Relaxed structures: Na4OI2

In Na4OI2, every Na atom was replaced by Li, K or Cs. Each began in the structure of Na4OI2, and the atoms and the lattice relaxed within its symmetry.

Na4OI2 (I4/mmm), relaxed in PBEsol (VASP):
{"group": "I4/mmm", "cell": {"a": 4.634, "c": 15.877}, "sites": [["I", "4e", 0, 0, 0.3469], ["Na", "4c", 0, 0.5, 0], ["Na", "4e", 0, 0, 0.143], ["O", "2a", 0, 0, 0]]}

Na4OI2 (I4/mmm), relaxed in MS-PBEl (VASP):
{"group": "I4/mmm", "cell": {"a": 4.712, "c": 16.504}, "sites": [["I", "4e", 0, 0, 0.3487], ["Na", "4c", 0, 0.5, 0], ["Na", "4e", 0, 0, 0.1383], ["O", "2a", 0, 0, 0]]}

Na4OI2 (I4/mmm), relaxed in AM05 (SIESTA):
{"group": "I4/mmm", "cell": {"a": 4.692, "c": 16.125}, "sites": [["I", "4e", 0, 0, 0.3471], ["Na", "4c", 0, 0.5, 0], ["Na", "4e", 0, 0, 0.1421], ["O", "2a", 0, 0, 0]]}

Li4OI2 (I4/mmm), relaxed in r2SCAN (VASP):
{"group": "I4/mmm", "cell": {"a": 4.079, "c": 15.806}, "sites": [["I", "4e", 0, 0, 0.3531], ["Li", "4c", 0, 0.5, 0], ["Li", "4e", 0, 0, 0.1172], ["O", "2a", 0, 0, 0]]}

Li4OI2 (I4/mmm), relaxed in MS-PBEl (VASP) (doubtful: it relaxed to a cell whose proportions differ from the given one's by over 8%):
{"group": "I4/mmm", "cell": {"a": 4.097, "c": 16.759}, "sites": [["I", "4e", 0, 0, 0.3587], ["Li", "4c", 0, 0.5, 0], ["Li", "4e", 0, 0, 0.1106], ["O", "2a", 0, 0, 0]]}

Li4OI2 (I4/mmm), relaxed in AM05 (SIESTA):
{"group": "I4/mmm", "cell": {"a": 4.12, "c": 15.348}, "sites": [["I", "4e", 0, 0, 0.3502], ["Li", "4c", 0, 0.5, 0], ["Li", "4e", 0, 0, 0.1223], ["O", "2a", 0, 0, 0]]}

K4OI2 (I4/mmm), relaxed in PBEsol (VASP):
{"group": "I4/mmm", "cell": {"a": 5.242, "c": 17.331}, "sites": [["I", "4e", 0, 0, 0.3533], ["K", "4c", 0, 0.5, 0], ["K", "4e", 0, 0, 0.1473], ["O", "2a", 0, 0, 0]]}

K4OI2 (I4/mmm), relaxed in r2SCAN (VASP):
{"group": "I4/mmm", "cell": {"a": 5.274, "c": 17.504}, "sites": [["I", "4e", 0, 0, 0.353], ["K", "4c", 0, 0.5, 0], ["K", "4e", 0, 0, 0.1471], ["O", "2a", 0, 0, 0]]}

K4OI2 (I4/mmm), relaxed in MS-PBEl (VASP):
{"group": "I4/mmm", "cell": {"a": 5.427, "c": 18.007}, "sites": [["I", "4e", 0, 0, 0.3529], ["K", "4c", 0, 0.5, 0], ["K", "4e", 0, 0, 0.1455], ["O", "2a", 0, 0, 0]]}

K4OI2 (I4/mmm), relaxed in AM05 (SIESTA):
{"group": "I4/mmm", "cell": {"a": 5.32, "c": 17.647}, "sites": [["I", "4e", 0, 0, 0.3533], ["K", "4c", 0, 0.5, 0], ["K", "4e", 0, 0, 0.1454], ["O", "2a", 0, 0, 0]]}

Cs4OI2 (I4/mmm), relaxed in r2SCAN (VASP):
{"group": "I4/mmm", "cell": {"a": 5.907, "c": 19.141}, "sites": [["Cs", "4c", 0, 0.5, 0], ["Cs", "4e", 0, 0, 0.1467], ["I", "4e", 0, 0, 0.3583], ["O", "2a", 0, 0, 0]]}

Cs4OI2 (I4/mmm), relaxed in MS-PBEl (VASP):
{"group": "I4/mmm", "cell": {"a": 6.102, "c": 19.589}, "sites": [["Cs", "4c", 0, 0.5, 0], ["Cs", "4e", 0, 0, 0.1436], ["I", "4e", 0, 0, 0.3597], ["O", "2a", 0, 0, 0]]}

Cs4OI2 (I4/mmm), relaxed in AM05 (SIESTA):
{"group": "I4/mmm", "cell": {"a": 5.919, "c": 19.117}, "sites": [["Cs", "4c", 0, 0.5, 0], ["Cs", "4e", 0, 0, 0.1453], ["I", "4e", 0, 0, 0.3595], ["O", "2a", 0, 0, 0]]}
